Trigonal Mg3BeS4 from first principles

This crystal was built from Mg3ZnSe4 (R-3m; itself made from Mg3ZnO4 by substitution) by replacing Se by S, then replacing Zn by Be.

Our DFT code relaxed the cell in r2SCAN, with our DFT code's soft PAW datasets, plane waves to 500 eV, Gaussian smearing of 0.02 eV. That geometry also served for the hybrid HSE06 (VASP). A copy was also relaxed with PBEsol (our DFT code).

Computing times, on virtual CPUs of a shared AMD EPYC server
Method | k-points | One run
r2SCAN (our DFT code) | 8×8×8 | 41 s on 1 CPU
PBEsol (our DFT code) | 8×8×8 | 22 s on 1 CPU
r2SCAN+D4 (our DFT code) | 8×8×8 | 28 s on 1 CPU
DD-r2SCANH (our DFT code) | 5×5×5 | 44 s on 2 CPUs
HSE06 (VASP) | 4×4×4 | not given
One run is the wall time to compute the 8-atom cell from scratch, at fixed geometry with those k-points, plus any analysis of its bands, orbitals and charges, which differs between methods. One run of DD-r2SCANH (our DFT code) leaves out the run for its permittivity. Semilocal runs correct the energies, forces and stresses of HSE06 (VASP) for a coarse k-mesh, and a single run's time leaves them out.

A machine-learned potential finds that this structure, once disturbed, distorts and gains at least 75 meV per atom. The formation energy's elemental references include the S8 molecule. The HSE06 k-mesh is coarse, which can put its gap about 0.05 eV off.

The crystal is trigonal (R-3m). Its primitive cell in POSCAR format:
Mg3BeS4
1.0
-3.5757 0 0
1.7878 -3.0966 0
1.7878 1.0322 11.7663
Mg Be S
3 1 4
Direct
0.4942 0.7471 0.2414
0 0.5 0.5
0.5058 0.2529 0.7587
0 0 0
0.753 0.8765 0.6295
0.2612 0.6306 0.8918
0.7388 0.3694 0.1082
0.247 0.1235 0.3705

Mg has 6 S at 2.56 to 2.59 Å; Be has 6 S at 2.43 Å.

At 0 K, r2SCAN finds it unstable, with imaginary vibration at the zone centre (down to 227i cm⁻¹).

Band gap (eV): r2SCAN gives 2.80, HSE06 gives 3.18, PBEsol gives 2.22
Formation energy (eV/atom): r2SCAN gives −1.384, PBEsol gives −1.234
Volume per atom (Å³): r2SCAN gives 16.29, PBEsol gives 16.02
Bulk modulus (GPa): PBEsol gives 85
Harmonic-mean electron mass (m_e): r2SCAN gives 0.388, HSE06 gives 0.365, PBEsol gives 0.378
Mean electronic permittivity: r2SCAN gives 5.48, PBEsol gives 6.23

In r2SCAN the gap is indirect; the valence edge is mainly S p; the conduction edge is mainly Mg s and Be s.